Relaxed structures: Ba2Sn2Sb3

One point defect at a time was put into Ba2Sn2Sb3: Sb vacancy (site 2 of 3); Sn-on-Sb antisite (site 2 of 3). The perfect cell has 28 atoms. Its lattice was held, and the atoms relaxed.

Ba2Sn2Sb3 (P-1), relaxed in PBEsol:
{"group": "P-1", "cell": {"a": 5.14, "b": 8.607, "c": 11.617, "alpha": 89.27, "beta": 77.22, "gamma": 72.63}, "sites": [["Ba", "2i", 0.0866, 0.7652, 0.0619], ["Ba", "2i", 0.2571, 0.8364, 0.6477], ["Sb", "2i", 0.0961, 0.2407, 0.5678], ["Sb", "2i", 0.3455, 0.4824, 0.8267], ["Sb", "2i", 0.4002, 0.0726, 0.1275], ["Sn", "2i", 0.1287, 0.448, 0.2951], ["Sn", "2i", 0.4284, 0.8293, 0.314]]}

Ba2Sn2Sb3 (started in P-1), relaxed in r2SCAN (doubtful: it relaxed to a cell whose proportions differ from the given one's by over 8%):
{"group": "C2/m", "cell": {"a": 17.422, "b": 5.002, "c": 14.193, "beta": 123.38}, "sites": [["Ba", "4i", 0.0713, 0, 0.3564], ["Ba", "4i", 0.1311, 0, 0.0459], ["Sb", "4i", 0.034, 0.5, 0.1571], ["Sb", "4i", 0.187, 0, 0.8339], ["Sb", "4i", 0.2006, 0.5, 0.5822], ["Sn", "4i", 0.1022, 0.5, 0.6947], ["Sn", "4i", 0.2264, 0.5, 0.2991]]}

A neutral Sb vacancy (site 2 of 3) in Ba2Sn2Sb3 (P-1), 28-atom cell, relaxed in PBEsol:
27
Lattice="-8.2145 2.5701 0.0342 0 10.2805 0 -0.697 -2.5701 -11.3076" pbc="T T T"
Ba -6.821 -0.018 -10.691
Ba -6.798 5.154 -10.503
Sb -1.089 0.003 -9.858
Sb -1.14 5.145 -9.891
Sb -4.743 2.463 -9.203
Sb -4.687 7.84 -9.1
Sn -4.106 5.151 -7.886
Sn -7.237 2.459 -7.713
Sn -7.24 7.839 -7.704
Ba -1.77 2.615 -7.422
Sn -4.982 0.059 -7.273
Ba -1.613 7.674 -7.343
Sb -6.684 5.152 -6.567
Sb -2.626 -0.002 -5.395
Sb -2.311 5.129 -4.845
Ba -7.179 2.625 -4.031
Ba -7.14 7.627 -3.987
Sn -1.621 2.426 -3.668
Sn -1.542 7.809 -3.584
Sn -4.806 10.244 -3.468
Sn -4.764 5.15 -3.146
Sb -4.055 2.466 -2.085
Sb -4.005 7.805 -2.019
Sb -7.629 10.253 -1.396
Sb -7.64 5.149 -1.338
Ba -1.941 5.121 -0.704
Ba -1.958 10.311 -0.613

A neutral Sb vacancy (site 2 of 3) in Ba2Sn2Sb3 (P-1), 28-atom cell, relaxed in r2SCAN (doubtful: it relaxed to a cell whose proportions differ from the given one's by over 8%):
27
Lattice="-8.7111 2.5011 -0.0419 0 10.0043 0 -0.8461 -2.5011 -11.8567" pbc="T T T"
Ba -7.353 -0.001 -11.373
Ba -7.341 4.991 -11.09
Sb -1.132 5.013 -10.414
Sb -1.084 -0.024 -10.324
Sb -5.243 2.381 -9.623
Sb -5.227 7.614 -9.587
Sn -7.794 2.244 -8.151
Sn -4.803 4.995 -8.164
Sn -7.777 7.777 -8.164
Ba -2.105 2.612 -7.886
Ba -2.044 7.4 -7.857
Sn -5.417 0.01 -7.621
Sb -7.443 5.018 -7.024
Sb -2.853 -0.001 -5.73
Sb -2.063 5.033 -4.976
Ba -7.491 2.596 -4.154
Ba -7.421 7.371 -4.062
Sn -1.714 2.291 -3.815
Sn -4.942 9.976 -3.771
Sn -4.665 5.028 -3.717
Sn -1.651 7.726 -3.712
Sb -4.196 2.45 -2.253
Sb -4.157 7.573 -2.155
Sb -8.357 4.97 -1.516
Sb -8.273 10 -1.507
Ba -2.073 4.981 -0.648
Ba -2.084 10.031 -0.518

A neutral Sn-on-Sb antisite (site 2 of 3) in Ba2Sn2Sb3 (P-1), 28-atom cell, relaxed in PBEsol:
28
Lattice="-8.2145 2.5701 0.0342 0 10.2805 0 -0.697 -2.5701 -11.3076" pbc="T T T"
Ba -6.919 0.001 -10.609
Ba -6.929 5.14 -10.529
Sb -1.22 -0.005 -9.86
Sb -1.202 5.146 -9.871
Sb -4.818 2.533 -9.334
Sb -4.821 7.749 -9.325
Sn -4.192 5.139 -7.996
Sn -4.254 0.001 -7.83
Sn -7.277 2.482 -7.752
Sn -7.283 7.801 -7.744
Ba -1.824 2.559 -7.349
Ba -1.823 7.716 -7.338
Sb -6.707 5.142 -6.52
Sn -6.674 10.285 -6.248
Sb -2.264 -0.011 -4.895
Sb -2.264 5.142 -4.897
Ba -7.117 2.643 -3.938
Ba -7.122 7.645 -3.934
Sn -1.589 2.566 -3.555
Sn -1.565 7.711 -3.553
Sn -4.747 10.271 -3.365
Sn -4.708 5.152 -3.333
Sb -4.06 2.569 -1.98
Sb -4.066 7.709 -1.949
Sb -7.677 10.277 -1.387
Sb -7.706 5.143 -1.335
Ba -1.959 5.147 -0.699
Ba -1.975 10.271 -0.703
